Crystal record: Mg2IrZnO6 (R3)

The starting structure is a calculated one from the Alexandria database (agm004950669).

Method
Structure relaxed by r2SCAN in the program VASP. Relaxed separately: the machine-learned potential MACE-MPA-0.

Computing times, on virtual CPUs of a shared Intel Xeon server
Method | k-points | One run
r2SCAN (VASP) | 8×8×8 | not given
r2SCAN (GPAW) | 8×8×8 | 7.1 min on 8 CPUs
OFR2 (VASP) | 8×8×8 | not given
MACE-MPA-0 | n/a | under 1 s on 1 CPU
One run is the wall time to compute the 10-atom cell from scratch, at fixed geometry with those k-points, plus any analysis of its bands, orbitals and charges, which differs between methods.

The density of states is a broadened average over interpolated bands, and can be 20% or more from the value at the Fermi level itself. The k-mesh alone can make changes of about 3% in the density of states, so its trend here is hardly resolved.

Properties
Property | r2SCAN | MACE-MPA-0
Formation energy (eV/atom) | −1.768 | −1.729
Volume per atom (Å³) | 10.45 | 10.96
Bulk modulus (GPa) | n/a | 116
Density of states at E_F (states/eV per atom) | 0.72 | n/a

It has no band gap in r2SCAN, and the states at the Fermi level are mainly Ir d and O p. The hybrid HSE06 in the program VASP has no result, as it failed a test of convergence.

Stability
At 0 K, MACE-MPA-0 finds no imaginary vibration in a supercell of 80 atoms.

Structure
data_Mg2IrZnO6
_symmetry_space_group_name_H-M 'R3'
_symmetry_Int_Tables_number 146
_cell_length_a 5.131
_cell_length_b 5.131
_cell_length_c 13.748
_cell_angle_alpha 90
_cell_angle_beta 90
_cell_angle_gamma 120
loop_
_atom_site_label
_atom_site_fract_x
_atom_site_fract_y
_atom_site_fract_z
O1 0.0358 0.6665 0.2707
O2 0.3292 0.0241 0.0991
Mg1 0 0 0.0009
Mg2 0 0 0.4927
Zn1 0 0 0.212
Ir1 0 0 0.6945